Relaxed structures: MoTe2

Hydrostatic pressure was applied to MoTe2. The atoms and the lattice relaxed at each pressure.

MoTe2 (P63/mmc), at 1 GPa, relaxed in r2SCAN+rVV10 (VASP):
{"group": "P6_3/mmc", "cell": {"a": 3.53, "c": 13.964}, "sites": [["Mo", "2c", "1/3", "2/3", 0.25], ["Te", "4f", "1/3", "2/3", 0.6212]]}

MoTe2 (P63/mmc), at 2 GPa, relaxed in r2SCAN+rVV10 (VASP):
{"group": "P6_3/mmc", "cell": {"a": 3.515, "c": 13.794}, "sites": [["Mo", "2c", "1/3", "2/3", 0.25], ["Te", "4f", "1/3", "2/3", 0.6195]]}

MoTe2 (P63/mmc), at 2 GPa, relaxed in rev-vdW-DF2 (Quantum ESPRESSO):
{"group": "P6_3/mmc", "cell": {"a": 3.516, "c": 13.714}, "sites": [["Mo", "2c", "1/3", "2/3", 0.25], ["Te", "4f", "1/3", "2/3", 0.6171]]}

MoTe2 (P63/mmc), at 3 GPa, relaxed in r2SCAN+rVV10 (VASP):
{"group": "P6_3/mmc", "cell": {"a": 3.5, "c": 13.659}, "sites": [["Mo", "2c", "1/3", "2/3", 0.25], ["Te", "4f", "1/3", "2/3", 0.6181]]}

MoTe2 (P63/mmc), at 3 GPa, relaxed in rev-vdW-DF2 (Quantum ESPRESSO):
{"group": "P6_3/mmc", "cell": {"a": 3.501, "c": 13.591}, "sites": [["Mo", "2c", "1/3", "2/3", 0.25], ["Te", "4f", "1/3", "2/3", 0.6158]]}
